Monoclinic Mn4Ir3RhSi4 from first principles

The starting structure is that of MnIrSi (Pnma), with 1/4 of the Ir replaced by Rh in one ordered arrangement.

Method
We optimised the atoms and lattice with plane-wave PBE in VASP, keeping the symmetry. We then ran LAK (VASP) on the result. For comparison we relaxed it with the machine-learned potential PET-OMat-S.

Computing times, on virtual CPUs of a shared server
Method | k-points | One run
PBE (VASP) | 6×9×5 | 2.6 min on 16 CPUs
LAK (VASP) | 6×9×5 | 4.5 min on 16 CPUs
PET-OMat-S | n/a | under 1 s on 1 CPU
One run is the wall time to compute the 12-atom cell from scratch, at fixed geometry with those k-points, plus any analysis of its bands, orbitals and charges, which differs between methods.

The formation energy's elemental references include antiferromagnetic fcc Mn. Bulk Mn4Ir3RhSi4 was computed with parallel spins. At its relaxed geometry under PBE, one antiparallel start ends about 95 meV per magnetic atom higher, and no other order was tried. The k-mesh alone can make changes of about 3% in the density of states, so its trend here is hardly resolved.

Structure
The crystal is monoclinic (Pm). Its primitive cell in fractional coordinates:
a, b, c = 6.022, 3.849, 7.241 Å; α, β, γ = 90°, 90.02°, 90°
Si 0.2653 0 0.8785
Si 0.7359 0.5 0.1207
Si 0.7655 0 0.624
Si 0.2328 0.5 0.377
Mn 0.9701 0.5 0.821
Mn 0.0304 0 0.1802
Mn 0.4677 0.5 0.6825
Mn 0.5331 0 0.3159
Rh 0.662 0 0.9352
Ir 0.3383 0.5 0.0644
Ir 0.1638 0 0.5631
Ir 0.8351 0.5 0.4375

Properties
Method | Formation energy (eV/atom) | Spin moment per atom (μB) | Volume per atom (Å³) | Bulk modulus (GPa)
PBE | −0.553 | 1.17 | 13.99 | n/a
PET-OMat-S | −0.560 | n/a | 13.96 | 152
LAK | n/a | 1.29 | n/a | n/a

It has no band gap in PBE, and the states at the Fermi level are mainly Mn d and Ir d.

Stability
At 0 K, PET-OMat-S finds no imaginary vibration in a supercell of 48 atoms.